Relaxed structures: K3CrO8

In K3CrO8, one K atom in 6 (12-fold site) was replaced by Rb, Cs or Ba. All runs used one cell of 24 atoms, in which the atoms and the lattice relaxed.

K3CrO8 (I-42m), spin-polarized, relaxed in r2SCAN:
{"group": "I-42m", "cell": {"a": 6.699, "c": 7.545}, "sites": [["Cr", "2b", 0, 0, 0.5], ["K", "2a", 0, 0, 0], ["K", "4d", 0, 0.5, 0.25], ["O", "8i", 0.1335, 0.1335, 0.3182], ["O", "8i", 0.2055, 0.2055, 0.4851]]}

K3CrO8 (I-42m), spin-polarized, relaxed in r2SCAN+rVV10:
{"group": "I-42m", "cell": {"a": 6.655, "c": 7.441}, "sites": [["Cr", "2b", 0, 0, 0.5], ["K", "2a", 0, 0, 0], ["K", "4d", 0, 0.5, 0.25], ["O", "8i", 0.1342, 0.1342, 0.316], ["O", "8i", 0.2067, 0.2067, 0.4851]]}

K3CrO8 (I-42m), spin-polarized, relaxed in HSE06:
{"group": "I-42m", "cell": {"a": 6.723, "c": 7.726}, "sites": [["Cr", "2b", 0, 0, 0.5], ["K", "2a", 0, 0, 0], ["K", "4d", 0, 0.5, 0.25], ["O", "8i", 0.1333, 0.1333, 0.3246], ["O", "8i", 0.2031, 0.2031, 0.4855]]}

Rb substituting for K (12-fold site) in K3CrO8 (I-42m), 1 in 6, spin-polarized, relaxed in r2SCAN:
{"group": "P-4", "cell": {"a": 6.758, "c": 7.561}, "sites": [["Cr", "2g", 0, 0.5, 0.7462], ["K", "1a", 0, 0, 0], ["K", "1b", 0, 0, 0.5], ["K", "1d", 0.5, 0.5, 0.5], ["K", "2g", 0, 0.5, 0.2488], ["O", "4h", 0.1248, 0.3624, 0.928], ["O", "4h", 0.1349, 0.6303, 0.5648], ["O", "4h", 0.1982, 0.2904, 0.7624], ["O", "4h", 0.2084, 0.6995, 0.7312], ["Rb", "1c", 0.5, 0.5, 0]]}

Rb substituting for K (12-fold site) in K3CrO8 (I-42m), 1 in 6, spin-polarized, relaxed in PBEsol:
{"group": "P-4", "cell": {"a": 6.731, "c": 7.576}, "sites": [["Cr", "2g", 0, 0.5, 0.7465], ["K", "1a", 0, 0, 0], ["K", "1b", 0, 0, 0.5], ["K", "1d", 0.5, 0.5, 0.5], ["K", "2g", 0, 0.5, 0.2495], ["O", "4h", 0.1252, 0.3623, 0.9283], ["O", "4h", 0.1351, 0.6306, 0.5652], ["O", "4h", 0.1986, 0.2905, 0.7634], ["O", "4h", 0.2085, 0.6997, 0.7309], ["Rb", "1c", 0.5, 0.5, 0]]}

Rb substituting for K (12-fold site) in K3CrO8 (I-42m), 1 in 6, spin-polarized, relaxed in r2SCAN+rVV10:
{"group": "P-4", "cell": {"a": 6.712, "c": 7.457}, "sites": [["Cr", "2g", 0, 0.5, 0.7462], ["K", "1a", 0, 0, 0], ["K", "1b", 0, 0, 0.5], ["K", "1d", 0.5, 0.5, 0.5], ["K", "2g", 0, 0.5, 0.2482], ["O", "4h", 0.1254, 0.3617, 0.9303], ["O", "4h", 0.1355, 0.6311, 0.5626], ["O", "4h", 0.1995, 0.2893, 0.7625], ["O", "4h", 0.2094, 0.701, 0.7313], ["Rb", "1c", 0.5, 0.5, 0]]}

Rb substituting for K (12-fold site) in K3CrO8 (I-42m), 1 in 6, spin-polarized, relaxed in HSE06:
{"group": "P-4", "cell": {"a": 6.78, "c": 7.746}, "sites": [["Cr", "2g", 0, 0.5, 0.7464], ["K", "1a", 0, 0, 0], ["K", "1b", 0, 0, 0.5], ["K", "1d", 0.5, 0.5, 0.5], ["K", "2g", 0, 0.5, 0.2502], ["O", "4h", 0.1249, 0.3626, 0.9217], ["O", "4h", 0.1349, 0.6298, 0.5714], ["O", "4h", 0.1958, 0.2925, 0.762], ["O", "4h", 0.2067, 0.6967, 0.7318], ["Rb", "1c", 0.5, 0.5, 0]]}

Cs substituting for K (12-fold site) in K3CrO8 (I-42m), 1 in 6, spin-polarized, relaxed in r2SCAN:
{"group": "P-4", "cell": {"a": 6.836, "c": 7.617}, "sites": [["Cr", "2g", 0, 0.5, 0.7399], ["Cs", "1c", 0.5, 0.5, 0], ["K", "1a", 0, 0, 0], ["K", "1b", 0, 0, 0.5], ["K", "1d", 0.5, 0.5, 0.5], ["K", "2g", 0, 0.5, 0.2465], ["O", "4h", 0.1144, 0.3579, 0.9212], ["O", "4h", 0.1359, 0.6259, 0.5595], ["O", "4h", 0.189, 0.2858, 0.7578], ["O", "4h", 0.2111, 0.6924, 0.7242]]}

Cs substituting for K (12-fold site) in K3CrO8 (I-42m), 1 in 6, spin-polarized, relaxed in PBEsol:
{"group": "P-4", "cell": {"a": 6.804, "c": 7.618}, "sites": [["Cr", "2g", 0, 0.5, 0.741], ["Cs", "1c", 0.5, 0.5, 0], ["K", "1a", 0, 0, 0], ["K", "1b", 0, 0, 0.5], ["K", "1d", 0.5, 0.5, 0.5], ["K", "2g", 0, 0.5, 0.2485], ["O", "4h", 0.1153, 0.358, 0.9223], ["O", "4h", 0.1361, 0.6265, 0.5604], ["O", "4h", 0.1902, 0.2864, 0.7595], ["O", "4h", 0.211, 0.693, 0.7249]]}

Cs substituting for K (12-fold site) in K3CrO8 (I-42m), 1 in 6, spin-polarized, relaxed in r2SCAN+rVV10:
{"group": "P-4", "cell": {"a": 6.79, "c": 7.506}, "sites": [["Cr", "2g", 0, 0.5, 0.7397], ["Cs", "1c", 0.5, 0.5, 0], ["K", "1a", 0, 0, 0], ["K", "1b", 0, 0, 0.5], ["K", "1d", 0.5, 0.5, 0.5], ["K", "2g", 0, 0.5, 0.2453], ["O", "4h", 0.1148, 0.3573, 0.9235], ["O", "4h", 0.1362, 0.627, 0.5569], ["O", "4h", 0.1905, 0.2848, 0.7579], ["O", "4h", 0.2117, 0.6944, 0.7241]]}

Cs substituting for K (12-fold site) in K3CrO8 (I-42m), 1 in 6, spin-polarized, relaxed in HSE06:
{"group": "P-4", "cell": {"a": 6.854, "c": 7.809}, "sites": [["Cr", "2g", 0, 0.5, 0.7406], ["Cs", "1c", 0.5, 0.5, 0], ["K", "1a", 0, 0, 0], ["K", "1b", 0, 0, 0.5], ["K", "1d", 0.5, 0.5, 0.5], ["K", "2g", 0, 0.5, 0.2511], ["O", "4h", 0.1151, 0.3582, 0.9151], ["O", "4h", 0.1361, 0.6254, 0.5667], ["O", "4h", 0.187, 0.288, 0.7575], ["O", "4h", 0.2098, 0.6894, 0.7254]]}

Ba substituting for K (12-fold site) in K3CrO8 (I-42m), 1 in 6, spin-polarized, relaxed in r2SCAN:
{"group": "P-4", "cell": {"a": 6.708, "c": 7.604}, "sites": [["Ba", "1c", 0.5, 0.5, 0], ["Cr", "2g", 0, 0.5, 0.7487], ["K", "1a", 0, 0, 0], ["K", "1b", 0, 0, 0.5], ["K", "1d", 0.5, 0.5, 0.5], ["K", "2g", 0, 0.5, 0.2548], ["O", "4h", 0.1349, 0.6344, 0.5694], ["O", "4h", 0.1362, 0.3626, 0.944], ["O", "4h", 0.2056, 0.7058, 0.7362], ["O", "4h", 0.2141, 0.2987, 0.7752]]}

Ba substituting for K (12-fold site) in K3CrO8 (I-42m), 1 in 6, spin-polarized, relaxed in PBEsol:
{"group": "P-4", "cell": {"a": 6.674, "c": 7.598}, "sites": [["Ba", "1c", 0.5, 0.5, 0], ["Cr", "2g", 0, 0.5, 0.7504], ["K", "1a", 0, 0, 0], ["K", "1b", 0, 0, 0.5], ["K", "1d", 0.5, 0.5, 0.5], ["K", "2g", 0, 0.5, 0.2553], ["O", "4h", 0.1352, 0.6349, 0.571], ["O", "4h", 0.1371, 0.3628, 0.9454], ["O", "4h", 0.2051, 0.7071, 0.7377], ["O", "4h", 0.2159, 0.3001, 0.7772]]}

Ba substituting for K (12-fold site) in K3CrO8 (I-42m), 1 in 6, spin-polarized, relaxed in r2SCAN+rVV10:
{"group": "P-4", "cell": {"a": 6.67, "c": 7.5}, "sites": [["Ba", "1c", 0.5, 0.5, 0], ["Cr", "2g", 0, 0.5, 0.7478], ["K", "1a", 0, 0, 0], ["K", "1b", 0, 0, 0.5], ["K", "1d", 0.5, 0.5, 0.5], ["K", "2g", 0, 0.5, 0.2547], ["O", "4h", 0.1357, 0.3613, 0.9453], ["O", "4h", 0.1359, 0.6348, 0.5663], ["O", "4h", 0.2076, 0.7059, 0.7356], ["O", "4h", 0.2139, 0.2966, 0.7742]]}

Ba substituting for K (12-fold site) in K3CrO8 (I-42m), 1 in 6, spin-polarized, relaxed in HSE06:
{"group": "P-4", "cell": {"a": 6.719, "c": 7.791}, "sites": [["Ba", "1c", 0.5, 0.5, 0], ["Cr", "2g", 0, 0.5, 0.7493], ["K", "1a", 0, 0, 0], ["K", "1b", 0, 0, 0.5], ["K", "1d", 0.5, 0.5, 0.5], ["K", "2g", 0, 0.5, 0.2554], ["O", "4h", 0.1344, 0.6351, 0.5763], ["O", "4h", 0.1394, 0.364, 0.9395], ["O", "4h", 0.2013, 0.7062, 0.7372], ["O", "4h", 0.2154, 0.3032, 0.7767]]}
